Relaxed structures: Nb2GaC

One point defect at a time was put into Nb2GaC: Nb-on-Ga antisite; Nb vacancy. The perfect cell has 28 atoms. Its lattice was held, and the atoms relaxed.

Nb2GaC (R-3m), relaxed in r2SCAN+rVV10:
{"group": "R-3m", "cell": {"a": 3.141, "c": 20.358}, "sites": [["C", "3b", 0, 0, 0.5], ["Ga", "3a", 0, 0, 0], ["Nb", "6c", 0, 0, 0.2256]]}

A neutral Nb-on-Ga antisite in Nb2GaC (R-3m), 28-atom cell, relaxed in r2SCAN:
{"group": "R-3", "cell": {"a": 8.33, "c": 20.409}, "sites": [["C", "3b", 0, 0, 0.5], ["C", "18f", 0.0492, 0.2393, 0.1685], ["Ga", "18f", 0.0606, 0.2624, 0.6663], ["Nb", "3a", 0, 0, 0], ["Nb", "6c", 0, 0, 0.2294], ["Nb", "18f", 0.0465, 0.2365, 0.4402], ["Nb", "18f", 0.0477, 0.2348, 0.8904]]}

A neutral Nb-on-Ga antisite in Nb2GaC (R-3m), 28-atom cell, relaxed in PBEsol:
{"group": "R-3", "cell": {"a": 8.267, "c": 20.31}, "sites": [["C", "3b", 0, 0, 0.5], ["C", "18f", 0.0489, 0.2391, 0.1683], ["Ga", "18f", 0.0588, 0.2593, 0.6663], ["Nb", "3a", 0, 0, 0], ["Nb", "6c", 0, 0, 0.2286], ["Nb", "18f", 0.0463, 0.2367, 0.4404], ["Nb", "18f", 0.0478, 0.2353, 0.8907]]}

A neutral Nb vacancy in Nb2GaC (R-3m), 28-atom cell, relaxed in r2SCAN:
{"group": "R3", "cell": {"a": 8.33, "c": 20.409}, "sites": [["C", "3a", 0, 0, 0.4987], ["C", "9b", 0.0451, 0.2385, 0.1668], ["C", "9b", 0.1378, 0.716, 0.4988], ["Ga", "3a", 0, 0, 0.9997], ["Ga", "9b", 0.0593, 0.2506, 0.668], ["Ga", "9b", 0.1313, 0.7191, 0.9996], ["Nb", "3a", 0, 0, 0.2287], ["Nb", "9b", 0.0496, 0.2301, 0.8885], ["Nb", "9b", 0.0532, 0.2413, 0.4408], ["Nb", "9b", 0.1406, 0.712, 0.7759], ["Nb", "9b", 0.1541, 0.7232, 0.2276]]}

A neutral Nb vacancy in Nb2GaC (R-3m), 28-atom cell, relaxed in PBEsol:
{"group": "R3", "cell": {"a": 8.267, "c": 20.31}, "sites": [["C", "3a", 0, 0, 0.4993], ["C", "9b", 0.0454, 0.2384, 0.1665], ["C", "9b", 0.1397, 0.7153, 0.4986], ["Ga", "3a", 0, 0, 0.9999], ["Ga", "9b", 0.055, 0.2442, 0.6685], ["Ga", "9b", 0.1366, 0.7177, 0.9996], ["Nb", "3a", 0, 0, 0.2271], ["Nb", "9b", 0.0495, 0.2312, 0.8892], ["Nb", "9b", 0.0523, 0.2408, 0.4412], ["Nb", "9b", 0.1401, 0.7125, 0.7753], ["Nb", "9b", 0.1519, 0.7218, 0.2274]]}

A neutral Nb vacancy in Nb2GaC (R-3m), 28-atom cell, relaxed in r2SCAN+rVV10:
{"group": "R3", "cell": {"a": 8.31, "c": 20.358}, "sites": [["C", "3a", 0, 0, 0.5013], ["C", "9b", 0.0491, 0.8051, 0.168], ["C", "9b", 0.1401, 0.4281, 0.4999], ["Ga", "3a", 0, 0, 0.0002], ["Ga", "9b", 0.0526, 0.7988, 0.6671], ["Ga", "9b", 0.1435, 0.4185, 0.9985], ["Nb", "3a", 0, 0, 0.7712], ["Nb", "9b", 0.0457, 0.8073, 0.8911], ["Nb", "9b", 0.0561, 0.8202, 0.4389], ["Nb", "9b", 0.1452, 0.4253, 0.2261], ["Nb", "9b", 0.1524, 0.4363, 0.7778]]}
